Computed properties of V4Fe3CoPt2Ni6 (C2)

V4Fe3CoPt2Ni6 was modelled from Mn2Fe2PtNi3 (I4mm; itself made from NiFe by substitution) by replacing Mn by V, then replacing 25% of the Fe by Co in an ordered pattern.

Structure relaxed by PBEsol in a DFT program. Relaxed separately: the machine-learned potential MACE-MPA-0.

Computing times, on virtual CPUs of a shared AMD EPYC server
Method | k-points | One run
PBEsol | 6×6×6 | 3.8 min on 2 CPUs
r2SCAN | 6×6×6 | 2.6 min on 4 CPUs
MACE-MPA-0 | n/a | under 1 s on 1 CPU
One run is the wall time to compute the 16-atom cell from scratch, at fixed geometry with those k-points, plus any analysis of its bands, orbitals and charges, which differs between methods.

Bulk V4Fe3CoPt2Ni6 was computed with parallel spins. At its relaxed geometry under PBEsol, the lower of two antiparallel starts ends about 70 meV per magnetic atom higher, and no other order was tried.

Property | Method and value
Formation energy (eV/atom) | PBEsol gives −0.192, MACE-MPA-0 gives −0.186
Spin moment per atom (μB) | PBEsol gives 0.77
Volume per atom (Å³) | PBEsol gives 11.70, MACE-MPA-0 gives 12.25
Bulk modulus (GPa) | MACE-MPA-0 gives 202

It has no band gap in PBEsol, and the states at the Fermi level are mainly V d and Ni d. The hybrid HSE06 in a DFT program has no result, as its electronic state failed the program's own checks.

At 0 K, MACE-MPA-0 finds no imaginary vibration in a supercell of 64 atoms. Its PBEsol energy of mixing from V2Fe2PtNi3 and V2Co2PtNi3 in the I4mm structure is −8 meV/atom.

data_V4Fe3CoPt2Ni6
_symmetry_space_group_name_H-M 'C2'
_symmetry_Int_Tables_number 5
_cell_length_a 5.054
_cell_length_b 14.651
_cell_length_c 5.054
_cell_angle_alpha 90
_cell_angle_beta 90.04
_cell_angle_gamma 90
loop_
_atom_site_label
_atom_site_fract_x
_atom_site_fract_y
_atom_site_fract_z
V1 0 0.2451 0
V2 0 0.7462 0.5
V3 0 0.7462 0
V4 0 0.2449 0.5
Co1 0 0.5046 0
Fe1 0 0.0052 0.5
Fe2 0 0.0049 0
Fe3 0 0.5049 0.5
Ni1 0.2515 0.1226 0.2488
Ni2 0.2485 0.6221 0.2486
Ni3 0.2497 0.3779 0.2495
Pt1 0.2486 0.3765 0.7508